Trigonal KCr8O13 from first principles

The starting structure is that of NaTi8O13 (R-3), with Ti replaced by Cr, and Na replaced by K.

VASP relaxed the atoms and the lattice in PBE+U, with PBE PAW potentials (O, K_sv, Cr_pv), a 520 eV cutoff, Gaussian smearing of 0.05 eV, U = 3.7 eV on Cr d and 4×4×4 k-points along the computed cell's own vectors. r2SCAN was run once at that geometry, with no U, from the same starting spins. Its potential for Cr has the 3p shell in the core. The spins are collinear and spin–orbit coupling is left out, so no moment has an orbital part. An atom's moment is the part within a sphere round it, so the atoms' moments needn't add up to the cell's. In a test, such moments on V to Ni lay typically 0.2 to 0.4 μB from measured ordered moments. In a test, a search of spin orders like the one below ended with antiparallel spins for three in four known antiferromagnets, and with parallel ones for seven in eight ferromagnets.

Computing times, on virtual CPUs of a shared server
Method | k-points | Work | Runs | Total CPU time
PBE+U (VASP) | 4×4×4 | 1 cell of 22 atoms, relaxed | 5 | 2.7 h
r2SCAN (VASP) | 4×4×4 | 1 cell of 22 atoms, fixed geometry | 1 | 44 min
A total includes any relaxation, mostly from another method's geometry, and further runs for band edges, spin states, other properties or references, whose cells and meshes can differ.

In a metal, r2SCAN tends to overstate moments. The PBE+U formation energy is against the pure elements, each relaxed by the same method but with no U on Cr. It includes the fitted corrections of Wang et al. (2021) that the Materials Project uses: −0.687 eV for each O and −1.999 eV for each Cr. In a test on known compounds, such values lay typically 0.05 eV per atom from measured enthalpies, and over 0.18 in one case of ten. It doesn't show whether the crystal is stable against other compounds.

The crystal is trigonal (R-3). Its 22-atom cell in fractional coordinates:
a, b, c = 6.508, 6.508, 6.508 Å; α, β, γ = 73.87°, 73.87°, 73.87°
O 0 0 0
O 0.1812 0.2396 0.5863
O 0.5863 0.1812 0.2396
O 0.2396 0.5863 0.1812
O 0.8188 0.7604 0.4137
O 0.4137 0.8188 0.7604
O 0.7604 0.4137 0.8188
O 0.353 0.1946 0.9598
O 0.9598 0.353 0.1946
O 0.1946 0.9598 0.353
O 0.647 0.8054 0.0402
O 0.0402 0.647 0.8054
O 0.8054 0.0402 0.647
K 0.5 0.5 0.5
Cr 0.6715 0.1344 0.9416
Cr 0.9416 0.6715 0.1344
Cr 0.1344 0.9416 0.6715
Cr 0.3285 0.8656 0.0584
Cr 0.0584 0.3285 0.8656
Cr 0.8656 0.0584 0.3285
Cr 0.2646 0.2646 0.2646
Cr 0.7354 0.7354 0.7354

Spin moments in μB, in the same order of atoms:
PBE+U: −0.01 −0.08 −0.08 −0.08 −0.08 −0.08 −0.08 −0.06 −0.06 −0.06 −0.06 −0.06 −0.06 0.00 2.90 2.90 2.90 2.90 2.90 2.90 2.89 2.89
r2SCAN: 0.04 −0.02 −0.02 −0.02 −0.02 −0.02 −0.02 −0.01 −0.01 −0.01 −0.01 −0.01 −0.01 0.00 2.82 2.82 2.82 2.82 2.82 2.82 2.81 2.81

Property | Method and value
Net spin moment of the 22-atom cell | PBE+U gives 23.00 μB, r2SCAN gives 22.99 μB
Formation energy | PBE+U gives −2.227 eV/atom
Volume | PBE+U gives 11.29 Å³ per atom

In PBE+U the state given has parallel spins, and no gap or one of under 0.1 eV. Its spins started with sizes of 4 μB on Cr. The crystal was first relaxed from a start with parallel spins, and two other patterns of signs were then tried at that geometry. The first state is the one given. The nearest other had antiparallel spins that cancel, and lay 32 meV per atom of Cr above it. An order that wasn't tried may lie lower. The relaxation kept the symmetry of the atoms and their starting spins. Any distortions of under 0.02 Å were then averaged out.